Relaxed structures: YCuO2

In YCuO2, every Cu atom was replaced by Na, Ag or Au. Each began in the structure of YCuO2, and the atoms and the lattice relaxed within its symmetry.

YNaO2 (C2/m), relaxed in r2SCAN (our DFT code):
{"group": "C2/m", "cell": {"a": 5.894, "b": 3.403, "c": 5.837, "beta": 109.62}, "sites": [["Na", "2d", 0, 0.5, 0.5], ["O", "4i", 0.2375, 0.5, 0.2128], ["Y", "2a", 0, 0, 0]]}

YNaO2 (started in C2/m), relaxed in PBEsol (our DFT code) (doubtful: it relaxed to a cell whose proportions differ from the given one's by over 8%):
{"group": "R-3m", "cell": {"a": 3.387, "c": 16.504}, "sites": [["Na", "3b", 0, 0, 0.5], ["O", "6c", 0, 0, 0.2629], ["Y", "3a", 0, 0, 0]]}

YNaO2 (C2/m), relaxed in r2SCAN+D3(BJ)-ATM (our DFT code):
{"group": "C2/m", "cell": {"a": 5.88, "b": 3.395, "c": 5.803, "beta": 109.71}, "sites": [["Na", "2d", 0, 0.5, 0.5], ["O", "4i", 0.238, 0.5, 0.2141], ["Y", "2a", 0, 0, 0]]}

YNaO2 (C2/m), relaxed in SCAN+rVV10 (VASP):
{"group": "C2/m", "cell": {"a": 5.875, "b": 3.392, "c": 5.776, "beta": 109.67}, "sites": [["Na", "2d", 0, 0.5, 0.5], ["O", "4i", 0.238, 0.5, 0.2152], ["Y", "2a", 0, 0, 0]]}

YAgO2 (started in C2/m), relaxed in PBEsol (our DFT code) (doubtful: it relaxed to a cell whose proportions differ from the given one's by over 8%):
{"group": "R-3m", "cell": {"a": 3.49, "c": 18.377}, "sites": [["Ag", "3b", 0, 0, 0.5], ["O", "6c", 0, 0, 0.3893], ["Y", "3a", 0, 0, 0]]}

YAgO2 (started in C2/m), relaxed in r2SCAN+D3(BJ)-ATM (our DFT code):
{"group": "R-3m", "cell": {"a": 3.493, "c": 18.59}, "sites": [["Ag", "3b", 0, 0, 0.5], ["O", "6c", 0, 0, 0.3895], ["Y", "3a", 0, 0, 0]]}

YAgO2 (C2/m), relaxed in SCAN+rVV10 (VASP):
{"group": "C2/m", "cell": {"a": 6.051, "b": 3.494, "c": 6.483, "beta": 108.11}, "sites": [["Ag", "2d", 0, 0.5, 0.5], ["O", "4i", 0.1105, 0.5, 0.8314], ["Y", "2a", 0, 0, 0]]}

YAuO2 (R-3m), relaxed in r2SCAN+D3(BJ)-ATM (our DFT code):
{"group": "R-3m", "cell": {"a": 3.545, "c": 18.064}, "sites": [["Au", "3b", 0, 0, 0.5], ["O", "6c", 0, 0, 0.3884], ["Y", "3a", 0, 0, 0]]}

YNaO2 (R-3m), held on the lattice of YCuO2, relaxed in r2SCAN (our DFT code):
{"group": "R-3m", "cell": {"a": 3.533, "c": 17.0}, "sites": [["Na", "3b", 0, 0, 0.5], ["O", "6c", 0, 0, 0.3869], ["Y", "3a", 0, 0, 0]]}

YNaO2 (started in R-3m), held on the lattice of YCuO2, relaxed in PBEsol (our DFT code):
{"group": "C2/m", "cell": {"a": 6.087, "b": 3.514, "c": 5.983, "beta": 109.81}, "sites": [["Na", "2d", 0, 0.5, 0.5], ["O", "4i", 0.1136, 0.5, 0.8407], ["Y", "2a", 0, 0, 0]]}

YNaO2 (R-3m), held on the lattice of YCuO2, relaxed in r2SCAN+D3(BJ)-ATM (our DFT code):
{"group": "R-3m", "cell": {"a": 3.522, "c": 16.98}, "sites": [["Na", "3b", 0, 0, 0.5], ["O", "6c", 0, 0, 0.387], ["Y", "3a", 0, 0, 0]]}

YNaO2 (R-3m), held on the lattice of YCuO2, relaxed in SCAN+rVV10 (VASP):
{"group": "R-3m", "cell": {"a": 3.521, "c": 17.002}, "sites": [["Na", "3b", 0, 0, 0.5], ["O", "6c", 0, 0, 0.3869], ["Y", "3a", 0, 0, 0]]}
